Relaxed structures: HfWSi

In HfWSi, one W atom in 8 was replaced by Al, Zn or Ga. All runs used one cell of 24 atoms, in which the atoms and the lattice relaxed.

Al substituting for W in HfWSi (Pnma), 1 in 8, relaxed in r2SCAN:
24
Lattice="0 -7.0853 0 6.8468 -3.5427 -0.0242 -0.0286 3.5427 8.1304" pbc="T T T"
Al 4.352 -6.2 0.457
W 4.315 -2.657 0.475
Si 1.746 -6.2 1.129
Si 1.728 -2.657 1.112
Hf 6.57 -7.993 1.349
Hf 6.57 -4.406 1.349
Hf 3.119 -4.411 2.695
Hf 3.119 -0.903 2.695
Si 5.155 -6.2 2.909
Si 5.165 -2.657 2.902
W 0.894 -2.657 3.571
W 0.904 0.886 3.561
W 5.916 -7.958 4.524
W 5.916 -4.442 4.524
Si 1.638 -4.435 5.206
Si 1.638 -0.879 5.206
Hf 3.695 -6.2 5.387
Hf 3.676 -2.657 5.441
Hf 0.273 -2.657 6.792
Hf 0.269 0.886 6.784
Si 5.074 -4.448 6.957
Si 5.074 -0.867 6.957
W 2.505 -4.423 7.646
W 2.505 -0.891 7.646

Al substituting for W in HfWSi (Pnma), 1 in 8, relaxed in PBEsol:
24
Lattice="0 -7.0331 0 6.8257 -3.5165 -0.0226 -0.0267 3.5165 8.1035" pbc="T T T"
Al 4.342 -6.154 0.468
W 4.3 -2.637 0.476
Si 1.74 -6.154 1.126
Si 1.719 -2.637 1.108
Hf 6.548 -7.935 1.346
Hf 6.548 -4.373 1.346
Hf 3.108 -4.379 2.688
Hf 3.108 -0.896 2.688
Si 5.137 -6.154 2.902
Si 5.146 -2.637 2.893
W 0.902 0.879 3.545
W 0.89 -2.637 3.554
W 5.902 -7.9 4.514
W 5.902 -4.407 4.514
Si 1.637 -4.402 5.192
Si 1.637 -0.872 5.192
Hf 3.684 -6.154 5.369
Hf 3.665 -2.637 5.418
Hf 0.275 -2.637 6.771
Hf 0.272 0.879 6.758
Si 5.061 -4.414 6.934
Si 5.061 -0.86 6.934
W 2.501 -4.39 7.617
W 2.501 -0.884 7.617

Al substituting for W in HfWSi (Pnma), 1 in 8, relaxed in HSE06:
24
Lattice="0 -7.0871 0 6.8466 -3.5435 -0.0292 -0.0345 3.5435 8.1278" pbc="T T T"
Al 4.349 -6.201 0.445
W 4.311 -2.658 0.47
Si 1.744 -6.201 1.127
Si 1.728 -2.658 1.112
Hf 6.57 -7.996 1.345
Hf 6.57 -4.407 1.345
Hf 3.116 -4.411 2.692
Hf 3.116 -0.904 2.692
Si 5.156 -6.201 2.906
Si 5.168 -2.658 2.895
W 0.89 -2.658 3.573
W 0.9 0.886 3.561
W 5.914 -7.959 4.515
W 5.914 -4.444 4.515
Si 1.629 -4.436 5.204
Si 1.629 -0.879 5.204
Hf 3.693 -6.201 5.379
Hf 3.672 -2.658 5.437
Hf 0.269 -2.658 6.794
Hf 0.267 0.886 6.784
Si 5.068 -4.45 6.949
Si 5.068 -0.865 6.949
W 2.503 -4.426 7.646
W 2.503 -0.889 7.646

Zn substituting for W in HfWSi (Pnma), 1 in 8, relaxed in r2SCAN:
24
Lattice="0 -7.0895 0 6.853 -3.5447 -0.0189 -0.0223 3.5447 8.1124" pbc="T T T"
Zn 4.425 -6.203 0.493
W 4.307 -2.659 0.471
Si 1.744 -6.203 1.107
Si 1.715 -2.659 1.104
Hf 6.568 -7.999 1.345
Hf 6.568 -4.408 1.345
Hf 3.116 -4.41 2.684
Hf 3.116 -0.907 2.684
Si 5.171 -6.203 2.924
Si 5.167 -2.659 2.899
W 0.914 0.886 3.542
W 0.897 -2.659 3.564
W 5.922 -7.972 4.528
W 5.922 -4.435 4.528
Si 1.642 -4.44 5.196
Si 1.642 -0.877 5.196
Hf 3.705 -6.203 5.377
Hf 3.669 -2.659 5.424
Hf 0.267 -2.659 6.774
Hf 0.289 0.886 6.761
Si 5.079 -4.443 6.957
Si 5.079 -0.874 6.957
W 2.523 -4.432 7.631
W 2.523 -0.885 7.631

Zn substituting for W in HfWSi (Pnma), 1 in 8, relaxed in PBEsol:
24
Lattice="0 -7.0333 0 6.8304 -3.5166 -0.0174 -0.0206 3.5166 8.0853" pbc="T T T"
Zn 4.409 -6.154 0.506
W 4.293 -2.637 0.473
Si 1.74 -6.154 1.107
Si 1.707 -2.637 1.098
Hf 6.546 -7.936 1.341
Hf 6.546 -4.372 1.341
Hf 3.106 -4.377 2.677
Hf 3.106 -0.898 2.677
Si 5.15 -6.154 2.911
Si 5.147 -2.637 2.89
W 0.893 -2.637 3.546
W 0.909 0.879 3.528
W 5.906 -7.908 4.517
W 5.906 -4.401 4.517
Si 1.64 -4.405 5.181
Si 1.64 -0.87 5.181
Hf 3.695 -6.154 5.359
Hf 3.658 -2.637 5.402
Hf 0.289 0.879 6.737
Hf 0.266 -2.637 6.752
Si 5.065 -4.402 6.936
Si 5.065 -0.873 6.936
W 2.518 -4.394 7.601
W 2.518 -0.881 7.601

Zn substituting for W in HfWSi (Pnma), 1 in 8, relaxed in HSE06:
24
Lattice="0 -7.0964 0 6.8536 -3.5482 -0.0219 -0.0259 3.5482 8.1116" pbc="T T T"
Zn 4.418 -6.209 0.487
W 4.302 -2.661 0.467
Si 1.739 -6.209 1.103
Si 1.714 -2.661 1.106
Hf 6.57 -8.007 1.344
Hf 6.57 -4.412 1.344
Hf 3.114 -4.412 2.682
Hf 3.114 -0.91 2.682
Si 5.178 -6.209 2.93
Si 5.17 -2.661 2.894
W 0.913 0.887 3.541
W 0.897 -2.661 3.568
W 5.921 -7.981 4.523
W 5.921 -4.438 4.523
Si 1.635 -4.446 5.194
Si 1.635 -0.876 5.194
Hf 3.706 -6.209 5.369
Hf 3.667 -2.661 5.423
Hf 0.267 -2.661 6.775
Hf 0.291 0.887 6.763
Si 5.075 -4.454 6.949
Si 5.075 -0.868 6.949
W 2.52 -4.443 7.633
W 2.52 -0.88 7.633

Ga substituting for W in HfWSi (Pnma), 1 in 8, relaxed in r2SCAN:
24
Lattice="0 -7.1118 0 6.839 -3.5559 -0.0337 -0.0398 3.5559 8.1171" pbc="T T T"
Ga 4.403 -6.223 0.453
W 4.3 -2.667 0.458
Si 1.71 -6.223 1.128
Si 1.716 -2.667 1.103
Hf 6.546 -8.018 1.334
Hf 6.546 -4.428 1.334
Hf 3.103 -4.424 2.685
Hf 3.103 -0.91 2.685
Si 5.141 -6.223 2.928
Si 5.15 -2.667 2.881
W 0.887 -2.667 3.561
W 0.901 0.889 3.556
W 5.903 -7.995 4.508
W 5.903 -4.45 4.508
Si 1.631 -4.449 5.202
Si 1.631 -0.884 5.202
Hf 3.674 -6.223 5.372
Hf 3.664 -2.667 5.414
Hf 0.268 -2.667 6.783
Hf 0.263 0.889 6.766
Si 5.065 -4.477 6.927
Si 5.065 -0.857 6.927
W 2.509 -4.426 7.644
W 2.509 -0.908 7.644

Ga substituting for W in HfWSi (Pnma), 1 in 8, relaxed in PBEsol:
24
Lattice="0 -7.0533 0 6.8196 -3.5267 -0.0322 -0.0381 3.5267 8.0924" pbc="T T T"
Ga 4.388 -6.172 0.47
W 4.286 -2.645 0.46
Si 1.707 -6.172 1.126
Si 1.709 -2.645 1.096
Hf 6.528 -7.951 1.331
Hf 6.528 -4.392 1.331
Hf 3.094 -4.389 2.679
Hf 3.094 -0.901 2.679
Si 5.124 -6.172 2.92
Si 5.133 -2.645 2.873
W 0.884 -2.645 3.544
W 0.899 0.882 3.542
W 5.891 -7.931 4.5
W 5.891 -4.412 4.5
Si 1.629 -4.412 5.189
Si 1.629 -0.878 5.189
Hf 3.664 -6.172 5.355
Hf 3.654 -2.645 5.392
Hf 0.265 0.882 6.743
Hf 0.267 -2.645 6.763
Si 5.052 -4.437 6.906
Si 5.052 -0.853 6.906
W 2.504 -4.388 7.615
W 2.504 -0.902 7.615

Ga substituting for W in HfWSi (Pnma), 1 in 8, relaxed in HSE06:
24
Lattice="0 -7.1142 0 6.84 -3.5571 -0.0381 -0.0451 3.5571 8.1154" pbc="T T T"
Ga 4.398 -6.225 0.441
W 4.295 -2.668 0.454
Si 1.708 -6.225 1.125
Si 1.716 -2.668 1.104
Hf 6.548 -8.02 1.331
Hf 6.548 -4.43 1.331
Hf 3.102 -4.424 2.682
Hf 3.102 -0.911 2.682
Si 5.145 -6.225 2.928
Si 5.153 -2.668 2.875
W 0.884 -2.668 3.564
W 0.897 0.889 3.557
W 5.902 -7.997 4.501
W 5.902 -4.453 4.501
Si 1.622 -4.452 5.2
Si 1.622 -0.884 5.2
Hf 3.673 -6.225 5.363
Hf 3.661 -2.668 5.413
Hf 0.265 -2.668 6.784
Hf 0.259 0.889 6.767
Si 5.061 -4.483 6.918
Si 5.061 -0.853 6.918
W 2.507 -4.432 7.644
W 2.507 -0.903 7.644
